Relaxed structures: TaCr3S8

One point defect at a time was put into TaCr3S8: S vacancy (next to 3 Cr); Cr interstitial. The perfect cell has 24 atoms. Its lattice was held, and the atoms relaxed.

TaCr3S8 (R-3m), spin-polarized, relaxed in r2SCAN:
{"group": "R-3m", "cell": {"a": 6.918, "c": 16.436}, "sites": [["Cr", "9d", 0, 0.5, 0.5], ["S", "6c", 0, 0, 0.2448], ["S", "18h", 0.0024, 0.5012, 0.7526], ["Ta", "3a", 0, 0, 0]]}

TaCr3S8 (R-3m), spin-polarized, relaxed in PBEsol:
{"group": "R-3m", "cell": {"a": 6.748, "c": 15.976}, "sites": [["Cr", "9d", 0, 0.5, 0.5], ["S", "6c", 0, 0, 0.2471], ["S", "18h", 0.007, 0.5035, 0.2467], ["Ta", "3a", 0, 0, 0]]}

A neutral S vacancy (next to 3 Cr) in TaCr3S8 (R-3m), 24-atom cell, spin-polarized, relaxed in r2SCAN:
{"group": "R3m", "cell": {"a": 6.918, "c": 32.873}, "sites": [["Cr", "9b", 0.0253, 0.5127, 0.252], ["Cr", "9b", 0.1699, 0.3398, 0.084], ["S", "3a", 0, 0, 0.1211], ["S", "3a", 0, 0, 0.3763], ["S", "3a", 0, 0, 0.6253], ["S", "9b", 0, 0.5, 0.8755], ["S", "9b", 0.0026, 0.5013, 0.1233], ["S", "9b", 0.0036, 0.5018, 0.3758], ["S", "9b", 0.0192, 0.5096, 0.6205], ["Ta", "3a", 0, 0, 0.0062], ["Ta", "3a", 0, 0, 0.5011]]}

A neutral S vacancy (next to 3 Cr) in TaCr3S8 (R-3m), 24-atom cell, spin-polarized, relaxed in PBEsol:
{"group": "R3m", "cell": {"a": 6.748, "c": 31.952}, "sites": [["Cr", "9b", 0.0317, 0.5158, 0.2513], ["Cr", "9b", 0.1717, 0.3435, 0.0841], ["S", "3a", 0, 0, 0.1218], ["S", "3a", 0, 0, 0.3744], ["S", "3a", 0, 0, 0.6274], ["S", "9b", 0.0117, 0.5058, 0.8753], ["S", "9b", 0.0144, 0.5072, 0.3767], ["S", "9b", 0.0176, 0.5088, 0.62], ["S", "9b", 0.1703, 0.3407, 0.4564], ["Ta", "3a", 0, 0, 0.0075], ["Ta", "3a", 0, 0, 0.5012]]}

A neutral Cr interstitial in TaCr3S8 (R-3m), 24-atom cell, spin-polarized, relaxed in r2SCAN:
{"group": "C2/m", "cell": {"a": 11.983, "b": 6.918, "c": 11.663, "beta": 110.03}, "sites": [["Cr", "2c", 0, 0, 0.5], ["Cr", "4i", 0.2427, 0, 0.2414], ["Cr", "8j", 0.0045, 0.2518, 0.7578], ["S", "4i", 0.1143, 0, 0.3682], ["S", "4i", 0.1186, 0.5, 0.3694], ["S", "4i", 0.1255, 0, 0.8752], ["S", "4i", 0.1289, 0.5, 0.8703], ["S", "8j", 0.1248, 0.2472, 0.6279], ["S", "8j", 0.1249, 0.2495, 0.1282], ["Ta", "2a", 0, 0, 0], ["Ta", "2d", 0, 0.5, 0.5]]}

A neutral Cr interstitial in TaCr3S8 (R-3m), 24-atom cell, spin-polarized, relaxed in PBEsol:
{"group": "C2/m", "cell": {"a": 11.688, "b": 6.748, "c": 11.341, "beta": 110.09}, "sites": [["Cr", "2c", 0, 0, 0.5], ["Cr", "4i", 0.2437, 0, 0.2418], ["Cr", "8j", 0.0023, 0.2548, 0.757], ["S", "4i", 0.118, 0, 0.3707], ["S", "4i", 0.1258, 0.5, 0.3696], ["S", "4i", 0.1275, 0, 0.8718], ["S", "4i", 0.1291, 0.5, 0.8743], ["S", "8j", 0.1281, 0.257, 0.1285], ["S", "8j", 0.1283, 0.2419, 0.6315], ["Ta", "2a", 0, 0, 0], ["Ta", "2d", 0, 0.5, 0.5]]}
